Relaxed structures: CoF3

Shear strain was applied to CoF3 between [11-20] and [0001]. The strain is the decrease of the right angle between them, in hundredths of a radian. Only the atoms relaxed in the strained cells.

CoF3 (R-3c), spin-polarized, relaxed in PBE (VASP) (doubtful):
{"group": "R-3c", "cell": {"a": 5.023, "c": 13.024}, "sites": [["Co", "6b", 0, 0, 0], ["F", "18e", 0, 0.3902, 0.75]]}

CoF3 (R-3c), +1.8% shear strain between [11-20] and [0001], spin-polarized, relaxed in PBE (VASP):
{"group": "P-1", "cell": {"a": 5.023, "b": 5.023, "c": 5.183, "alpha": 89.57, "beta": 61.51, "gamma": 60.0}, "sites": [["Co", "1a", 0, 0, 0], ["Co", "1g", 0, 0.5, 0.5], ["F", "2i", 0.1038, 0.1406, 0.2563], ["F", "2i", 0.1107, 0.2528, 0.7532], ["F", "2i", 0.4998, 0.6441, 0.7531]]}

CoF3 (R-3c), +1.8% shear strain between [11-20] and [0001], spin-polarized, relaxed in PBEsol (SIESTA):
{"group": "P-1", "cell": {"a": 4.728, "b": 4.728, "c": 5.065, "alpha": 89.56, "beta": 62.67, "gamma": 60.0}, "sites": [["Co", "1a", 0, 0, 0], ["Co", "1g", 0, 0.5, 0.5], ["F", "2i", 0.1402, 0.1069, 0.2534], ["F", "2i", 0.1447, 0.2515, 0.752], ["F", "2i", 0.4999, 0.6096, 0.7516]]}

CoF3 (R-3c), +3.6% shear strain between [11-20] and [0001], spin-polarized, relaxed in PBE (VASP):
{"group": "P-1", "cell": {"a": 5.023, "b": 5.023, "c": 5.146, "alpha": 61.78, "beta": 89.13, "gamma": 60.01}, "sites": [["Co", "1a", 0, 0, 0], ["Co", "1f", 0.5, 0, 0.5], ["F", "2i", 0.1412, 0.0977, 0.2623], ["F", "2i", 0.2553, 0.1117, 0.7561], ["F", "2i", 0.352, 0.5005, 0.2437]]}

CoF3 (R-3c), +3.6% shear strain between [11-20] and [0001], spin-polarized, relaxed in PBEsol (SIESTA):
{"group": "P-1", "cell": {"a": 4.728, "b": 4.728, "c": 5.029, "alpha": 62.96, "beta": 89.12, "gamma": 60.01}, "sites": [["Co", "1a", 0, 0, 0], ["Co", "1f", 0.5, 0, 0.5], ["F", "2i", 0.1069, 0.1373, 0.2569], ["F", "2i", 0.2529, 0.1464, 0.754], ["F", "2i", 0.3874, 0.5, 0.247]]}

CoF3 (R-3c), +5.4% shear strain between [11-20] and [0001], spin-polarized, relaxed in PBE (VASP) (doubtful):
{"group": "P-1", "cell": {"a": 5.023, "b": 5.023, "c": 5.109, "alpha": 88.7, "beta": 62.04, "gamma": 60.02}, "sites": [["Co", "1a", 0, 0, 0], ["Co", "1g", 0, 0.5, 0.5], ["F", "2i", 0.0921, 0.1417, 0.2676], ["F", "2i", 0.1127, 0.2579, 0.7584], ["F", "2i", 0.4991, 0.6517, 0.7594]]}
